Computed properties of Mn2FeCo (Immm)

The starting structure is that of Fe (Im-3m), with 1/2 of the Fe replaced by Mn and 1/4 of the Fe replaced by Co in one ordered arrangement.

How was it computed?
Structure relaxed by PBEsol in the program VASP.

Computing times, on virtual CPUs of a shared server
Method | k-points | One run
PBEsol (VASP) | 13×13×13 | 80 s on 16 CPUs
One run is the wall time to compute the 4-atom cell from scratch, at fixed geometry with those k-points, plus any analysis of its bands, orbitals and charges, which differs between methods.

The density of states is a broadened average over interpolated bands, and can be 20% or more from the value at the Fermi level itself. The formation energy's elemental references include antiferromagnetic fcc Mn. The Fermi velocity is from interpolated bands, which at times puts it 10 to 20% too low. The spins were started parallel, and another order may lie lower.

Where are the atoms?
The crystal is orthorhombic (Immm). Its primitive cell in POSCAR format:
Mn2FeCo
1.0
-2.7247 0 0
0 3.9481 0
1.3623 -1.9741 -3.9878
Mn Fe Co
2 1 1
Direct
0.2523 0.2523 0.5046
0.7477 0.7477 0.4954
0 0.5 0
0.5 0 0

What does the calculation predict?
Property | PBEsol
Formation energy (eV/atom) | 0.107
Spin moment per atom (μB) | 1.61
Volume per atom (Å³) | 10.72
Density of states at E_F (states/eV per atom) | 1.36
Mean Fermi velocity (10⁵ m/s) | 2.3

It has no band gap in PBEsol, and the states at the Fermi level are mainly Mn d. The force field MEAM disagrees on the volume per atom, giving 11.79 Å³. The machine-learned potential MACE-MPA-0 has no result, as it relaxes the parent to another structure.

What is known of its stability?
In PBEsol it is unstable against its elements.